Orthorhombic Ag2CuPb from first principles

Ag2CuPb was built from Ag2CuSn (Pmn21; itself made from Ag3Sn by substitution) by replacing Sn by Pb.

r2SCAN: meta-GGA DFT (VASP), gave the structure
PBEsol: plane-wave DFT (VASP), relaxed for itself
PET-OMAD-S: machine-learned potential, relaxed for itself

Computing times, on virtual CPUs of a shared server
Method | k-points | One run
r2SCAN (VASP) | 9×8×7 | not given
r2SCAN (GPAW) | 9×8×7 | 8.1 min on 8 CPUs
PBEsol (VASP) | 9×8×7 | not given
MS2 (GPAW) | 9×8×7 | 6.3 min on 8 CPUs
PET-OMAD-S | n/a | under 1 s on 1 CPU
One run is the wall time to compute the 8-atom cell from scratch, at fixed geometry with those k-points, plus any analysis of its bands, orbitals and charges, which differs between methods.

The density of states is a broadened average over interpolated bands, and can be 20% or more from the value at the Fermi level itself.

Property | Method and value
Formation energy (eV/atom) | r2SCAN gives 0.158, PBEsol gives 0.143, PET-OMAD-S gives 0.154
Volume per atom (Å³) | r2SCAN gives 18.69, PBEsol gives 17.96, PET-OMAD-S gives 18.18
Bulk modulus (GPa) | PET-OMAD-S gives 75
Density of states at E_F (states/eV per atom) | r2SCAN gives 0.27, PBEsol gives 0.28

It has no band gap in r2SCAN.

At 0 K, PET-OMAD-S finds no imaginary vibration in a supercell of 64 atoms. In r2SCAN it is unstable against its elements.

The crystal is orthorhombic (Pmn21). Its primitive cell in JSON:
{"lattice_angstrom": [[4.6176, 0.0, 0.0], [0.0, 5.4135, 0.0], [0.0, 0.0, 5.9806]], "species": ["Cu", "Cu", "Ag", "Ag", "Ag", "Ag", "Pb", "Pb"], "fractional": [[0.5, 0.8489, 0.7466], [0.0, 0.1511, 0.2466], [0.5, 0.2816, 0.0009], [0.0, 0.7184, 0.5009], [0.0, 0.1449, 0.7552], [0.5, 0.8551, 0.2552], [0.0, 0.6474, 0.9973], [0.5, 0.3526, 0.4973]]}